Relaxed structures: Li2TaNbO6

In Li2TaNbO6, one Nb atom in 4 was replaced by Ti, Mo or W. All runs used one cell of 40 atoms, in which the atoms and the lattice relaxed.

Mo substituting for Nb in Li2TaNbO6 (R3), 1 in 4, spin-polarized, relaxed in PBEsol:
{"group": "R3", "cell": {"a": 10.262, "c": 13.765}, "sites": [["Li", "3a", 0, 0, 0.2202], ["Li", "3a", 0, 0, 0.7218], ["Li", "9b", 0.001, 0.4996, 0.722], ["Li", "9b", 0.1655, 0.334, 0.552], ["Mo", "3a", 0, 0, 0.0067], ["Nb", "9b", 0.1666, 0.8321, 0.3362], ["O", "9b", 0.0225, 0.1718, 0.4352], ["O", "9b", 0.0229, 0.6731, 0.4356], ["O", "9b", 0.0241, 0.8565, 0.9337], ["O", "9b", 0.0246, 0.3537, 0.9341], ["O", "9b", 0.1481, 0.6726, 0.9351], ["O", "9b", 0.1481, 0.4759, 0.4349], ["O", "9b", 0.1609, 0.1435, 0.602], ["O", "9b", 0.1621, 0.022, 0.0995], ["Ta", "3a", 0, 0, 0.5024], ["Ta", "9b", 0.0018, 0.5021, 0.5044]]}
